Relaxed structures: La2AgCuSi2

Films of La2AgCuSi2 with (11-20) faces were cut to different thicknesses. Each has the bulk's composition, and bare surfaces. The in-plane lattice was held at the bulk's, and all atoms relaxed.

The (11-20) surface of La2AgCuSi2 (P-6m2), 4.2 Å film, relaxed in PBEsol (Quantum ESPRESSO):
12
Lattice="8.4075 0 0 0 7.3436 0 0 0 15.1222" pbc="T T F"
Ag 0 2.05 6.304
Si 4.204 1.693 6.616
Cu 4.204 4.013 6.624
Si 0 4.512 6.618
La 2.111 6.717 6.677
La 6.296 6.717 6.677
La 2.111 3.046 8.445
La 6.296 3.046 8.445
Cu 4.204 0.342 8.498
Si 0 0.84 8.505
Si 4.204 5.365 8.507
Ag 0 5.722 8.818

The (11-20) surface of La2AgCuSi2 (P-6m2), 6.4 Å film, relaxed in PBEsol (Quantum ESPRESSO):
18
Lattice="8.4075 0 0 0 7.3436 0 0 0 17.2444" pbc="T T F"
Si 0 1.061 6.321
Ag 0 3.539 6.533
Si 4.204 1.155 6.58
La 2.137 6.246 6.58
La 6.27 6.246 6.58
Cu 4.204 3.505 6.806
Cu 4.204 0.04 8.622
Ag 0 0.159 8.622
La 2.13 2.48 8.622
La 6.277 2.48 8.622
Si 0 5.033 8.622
Si 4.204 5.053 8.622
Cu 4.204 3.505 10.439
Si 4.204 1.155 10.665
Ag 0 3.539 10.712
La 2.137 6.246 10.664
La 6.27 6.246 10.664
Si 0 1.061 10.923

The (11-20) surface of La2AgCuSi2 (P-6m2), 8.5 Å film, relaxed in PBEsol (Quantum ESPRESSO):
24
Lattice="8.4075 0 0 0 7.3436 0 0 0 19.3666" pbc="T T F"
Si 0 1.041 6.432
Ag 0 3.498 6.466
La 2.141 6.243 6.585
La 6.267 6.243 6.585
Si 4.204 1.14 6.735
Cu 4.204 3.491 6.809
Si 0 4.985 8.483
La 2.124 2.49 8.638
La 6.284 2.49 8.638
Si 4.204 4.992 8.614
Ag 0 0.097 8.727
Cu 4.204 0.009 8.763
Cu 4.204 3.681 10.604
Ag 0 3.769 10.639
La 2.124 6.162 10.728
La 6.284 6.162 10.728
Si 4.204 1.32 10.753
Si 0 1.313 10.884
Si 4.204 4.812 12.632
Cu 4.204 7.162 12.557
La 2.141 2.571 12.782
La 6.267 2.571 12.782
Si 0 4.713 12.935
Ag 0 7.169 12.901
